Relaxed structures: PbCdSSe

In PbCdSSe, every Cd atom was replaced by Mg, Zn or Hg. Each began in the structure of PbCdSSe, and the atoms and the lattice relaxed within its symmetry.

PbZnSSe (P3m1), held on the lattice of PbCdSSe, relaxed in PBEsol (GPAW):
{"group": "P3m1", "cell": {"a": 4.317, "c": 7.708}, "sites": [["Pb", "1c", "2/3", "1/3", 0.9897], ["S", "1a", 0, 0, 0.8262], ["Se", "1c", "2/3", "1/3", 0.4252], ["Zn", "1a", 0, 0, 0.5129]]}
